Relaxed structures: NiBiTe

Films of NiBiTe were cut with (100) or (110) faces. Each has the bulk's composition, and bare surfaces. Indices refer to the conventional cell of the ordered crystal (Pmn21). The in-plane lattice was held at the bulk's, and all atoms relaxed.

The (100) surface of NiBiTe (Pmn21), 11.9 Å film, relaxed in r2SCAN:
18
Lattice="5.4259 0 0 0 6.4539 0 0 0 22.8836" pbc="T T F"
Te 2.439 5.112 6.428
Bi 0.2 3.12 6.536
Ni 1.482 0.899 6.857
Ni 3.995 4.149 8.42
Te 2.927 1.862 8.523
Bi 5.27 6.43 8.503
Bi 0.12 3.234 10.426
Te 2.543 5.027 10.432
Ni 1.466 0.908 10.461
Ni 3.96 4.135 12.423
Bi 5.306 0.007 12.457
Te 2.883 1.8 12.452
Bi 0.156 3.203 14.38
Te 2.499 5.089 14.361
Ni 1.431 0.922 14.463
Ni 3.943 4.126 16.027
Bi 5.226 6.347 16.347
Te 2.987 1.885 16.456

The (100) surface of NiBiTe (Pmn21), 11.9 Å film, relaxed in PBEsol:
18
Lattice="5.381 0 0 0 6.3791 0 0 0 22.8836" pbc="T T F"
Te 2.436 5.046 6.502
Bi 0.182 3.083 6.601
Ni 1.472 0.885 6.877
Ni 3.938 4.11 8.452
Bi 5.231 6.352 8.543
Te 2.881 1.851 8.56
Bi 0.111 3.184 10.433
Te 2.533 4.977 10.441
Ni 1.47 0.897 10.474
Te 2.848 1.788 12.442
Ni 3.911 4.087 12.409
Bi 5.27 6.374 12.451
Bi 0.15 3.162 14.341
Te 2.5 5.041 14.323
Ni 1.443 0.921 14.431
Ni 3.909 4.074 16.006
Bi 5.199 6.272 16.283
Te 2.945 1.856 16.381

The (110) surface of NiBiTe (Pmn21), 12.7 Å film, relaxed in r2SCAN:
24
Lattice="6.4539 0 0 0 6.7398 0 0 0 24.0281" pbc="T T F"
Te 5.092 1.003 6.523
Bi 6.4 4.272 6.514
Ni 0.847 1.938 7.343
Ni 4.228 5.483 7.427
Bi 3.268 3.004 7.846
Te 1.823 6.301 7.77
Bi 6.412 2.1 9.735
Te 5.041 5.499 9.785
Ni 0.908 6.401 10.32
Ni 4.115 3.194 10.482
Bi 3.206 0.75 11.144
Te 1.799 4.082 11.109
Te 5.026 3.154 12.919
Bi 6.433 6.486 12.884
Ni 0.888 4.042 13.547
Ni 4.135 0.835 13.708
Te 1.814 1.737 14.243
Bi 3.185 5.136 14.293
Bi 0.041 4.231 16.182
Te 5.05 0.935 16.258
Ni 1.002 1.753 16.601
Ni 4.074 5.298 16.685
Bi 3.173 2.964 17.514
Te 1.865 6.233 17.505

The (110) surface of NiBiTe (Pmn21), 12.7 Å film, relaxed in PBEsol:
24
Lattice="6.3791 0 0 0 6.6763 0 0 0 24.0281" pbc="T T F"
Te 5.043 0.954 6.593
Bi 6.317 4.2 6.594
Ni 0.85 1.886 7.389
Ni 4.168 5.418 7.474
Te 1.808 6.232 7.834
Bi 3.22 2.959 7.904
Bi 6.322 2.071 9.762
Te 4.995 5.432 9.804
Ni 0.91 6.331 10.315
Ni 4.062 3.174 10.506
Te 1.783 4.054 11.12
Bi 3.161 0.746 11.161
Te 4.973 3.113 12.908
Bi 6.351 6.422 12.867
Ni 0.873 3.994 13.522
Ni 4.099 0.837 13.713
Te 1.805 1.736 14.224
Bi 3.132 5.097 14.266
Bi 0.031 4.209 16.124
Te 4.998 0.936 16.194
Ni 0.979 1.75 16.554
Ni 4.04 5.282 16.639
Bi 3.128 2.968 17.434
Te 1.853 6.214 17.436
